Crystal record: Ti2PtS4Se2 (Cm)

This crystal was built from Sn2PtS4Se2 (Cm; itself made from SnS2 by substitution) by replacing Sn by Ti.

We optimised the atoms and lattice with plane-wave HSE06+D3 in VASP, keeping the symmetry. For comparison we relaxed it with r2SCAN+D3(BJ) (VASP).

Computing times, on virtual CPUs of a shared Intel Xeon server
Method | k-points | One run
HSE06+D3 (VASP) | 4×3×4 | not given
r2SCAN+D3(BJ) (VASP) | 7×5×7 | not given
GLLB-SC (GPAW) | 7×5×7 | 6.6 min on 2 CPUs
MS-PBEl (VASP) | 7×5×7 | not given
PBE0 (VASP) | 4×3×4 | not given
RPA@r2SCAN (VASP) | n/a | not given
One run is the wall time to compute the 9-atom cell from scratch, at fixed geometry with those k-points, plus any analysis of its bands, orbitals and charges, which differs between methods. Semilocal runs correct the energies, forces and stresses of HSE06+D3 (VASP) for a coarse k-mesh, and a single run's time leaves them out. The RPA's time for a cell covers about twenty starts of its program, on the primitive cell and several k-meshes, which count as one run.

Spin-orbit coupling is left out of the properties listed below, though the crystal holds Pt. The formation energy's elemental references include the S8 molecule. HSE06+D3 (VASP): In tests on layered crystals, this functional mostly had a layer's own lattice within 1%, but put the layers 2 to 3% too far apart. The HSE06+D3 k-mesh is coarse, which can put its gap about 0.05 eV off.

Property | Method and value
Band gap (eV) | HSE06+D3 gives 1.01, r2SCAN+D3(BJ) gives 0.50
Formation energy (eV/atom) | r2SCAN+D3(BJ) gives −1.107
Volume per atom (Å³) | HSE06+D3 gives 20.19, r2SCAN+D3(BJ) gives 20.02
Harmonic-mean hole mass (m_e) | r2SCAN+D3(BJ) gives 0.46

In HSE06+D3 the gap is direct; the valence edge is mainly Se p and S p; the conduction edge is mainly Ti d. PBE0 typically makes a semiconductor's gap 0.5 eV too wide. The hybrid PBE0 in the program VASP disagrees on the band gap, giving 1.70 eV. Local-orbital LDA in the program SIESTA disagrees on the band gap, giving 0.22 eV.

At 0 K, the machine-learned potential PET-OMat-S+D3(BJ) finds no imaginary vibration in a supercell of 72 atoms. The RPA's numerical error is about 5 meV per atom in a crystal with a clear gap and 15 in one without, or at times three times that, so it doesn't resolve smaller differences. In RPA@r2SCAN (VASP), at the HSE06+D3 geometry, this crystal's formation energy from the elements is −1.039 eV/atom.

The crystal is monoclinic (Cm). Its primitive cell in JSON:
{"lattice_angstrom": [[0.0, 3.4862, 0.0], [0.0512, 0.0, 5.9309], [8.7885, -1.7431, 0.084]], "species": ["S", "S", "S", "S", "Se", "Se", "Ti", "Ti", "Pt"], "fractional": [[0.4417, 0.2364, 0.8834], [0.8876, 0.7397, 0.7751], [0.222, 0.7588, 0.4439], [0.5511, 0.794, 0.1021], [0.7805, 0.2518, 0.561], [0.1061, 0.2458, 0.2123], [0.344, 0.9794, 0.6879], [0.6746, 0.9911, 0.3493], [0.9925, 0.0031, 0.985]]}